Relaxed structures: VNbSe4

In VNbSe4, the spins of the V atoms were started parallel, alternating in sign from one plane of V to the next, or absent. Indices refer to the conventional cell of the ordered crystal (P21/c). The atoms, the lattice and the sizes of the moments relaxed in each state.

VNbSe4 (P21/c), spins ferromagnetic, relaxed in PBEsol:
{"group": "P2_1/c", "cell": {"a": 6.5, "b": 6.372, "c": 6.5, "beta": 117.53}, "sites": [["Nb", "2a", 0, 0, 0], ["Se", "4e", 0.1118, 0.1432, 0.4014], ["Se", "4e", 0.3986, 0.6517, 0.6123], ["V", "2d", 0.5, 0, 0.5]]}

VNbSe4 (P21/c), spins alternating (001) planes, relaxed in PBEsol:
{"group": "P2_1/c", "cell": {"a": 6.493, "b": 6.38, "c": 6.497, "beta": 117.84}, "sites": [["Nb", "2c", 0, 0, 0.5], ["Se", "4e", 0.1139, 0.6445, 0.401], ["Se", "4e", 0.398, 0.1555, 0.6153], ["V", "2b", 0.5, 0, 0]]}

VNbSe4 (P21/c), no spin, relaxed in PBEsol:
{"group": "P2_1/c", "cell": {"a": 6.495, "b": 6.373, "c": 6.491, "beta": 118.09}, "sites": [["Nb", "2a", 0, 0, 0], ["Se", "4e", 0.1155, 0.1449, 0.402], ["Se", "4e", 0.3972, 0.6587, 0.6171], ["V", "2d", 0.5, 0, 0.5]]}
